Relaxed structures: Ta2O5

Biaxial strain was applied to Ta2O5 in the (100) plane. Positive strain is tensile. The atoms and the rest of the lattice relaxed, so that the only stress is the imposed one.

Ta2O5 (Pmmn), -2% biaxial strain in the (100) plane, relaxed in PBE (VASP):
{"group": "Cmmm", "cell": {"a": 3.926, "b": 12.864, "c": 3.827}, "sites": [["O", "2a", 0, 0, 0], ["O", "4i", 0, 0.3178, 0], ["O", "4j", 0, 0.1532, 0.5], ["Ta", "4i", 0, 0.1477, 0]]}

Ta2O5 (Pmmn), -1% biaxial strain in the (100) plane, relaxed in PBE (VASP):
{"group": "Pmmn", "origin": 2, "cell": {"a": 3.9, "b": 12.995, "c": 3.866}, "sites": [["O", "2a", 0.25, 0.25, 0.9999], ["O", "4e", 0.25, 0.0997, 0.4999], ["O", "4e", 0.25, 0.5662, 0], ["Ta", "4e", 0.25, 0.1033, 0.9996]]}

Ta2O5 (Pmmn), +1% biaxial strain in the (100) plane, relaxed in PBE (VASP):
{"group": "Pmmn", "origin": 2, "cell": {"a": 3.84, "b": 13.258, "c": 3.944}, "sites": [["O", "2a", 0.25, 0.25, 0.9925], ["O", "4e", 0.25, 0.1033, 0.491], ["O", "4e", 0.25, 0.564, 0.0023], ["Ta", "4e", 0.25, 0.1051, 0.964]]}

Ta2O5 (Pmmn), +2% biaxial strain in the (100) plane, relaxed in PBE (VASP):
{"group": "Pmmn", "origin": 2, "cell": {"a": 3.812, "b": 13.389, "c": 3.983}, "sites": [["O", "2a", 0.25, 0.25, 0.9915], ["O", "4e", 0.25, 0.1046, 0.4923], ["O", "4e", 0.25, 0.5634, 0.0012], ["Ta", "4e", 0.25, 0.1061, 0.9574]]}

Ta2O5 (Pmmn), +2% biaxial strain in the (100) plane, other dimensions held, relaxed in PBE (VASP):
{"group": "Pmmn", "origin": 2, "cell": {"a": 3.87, "b": 13.389, "c": 3.983}, "sites": [["O", "2a", 0.25, 0.25, 0.9923], ["O", "4e", 0.25, 0.1037, 0.4942], ["O", "4e", 0.25, 0.564, 0.0022], ["Ta", "4e", 0.25, 0.1054, 0.9598]]}
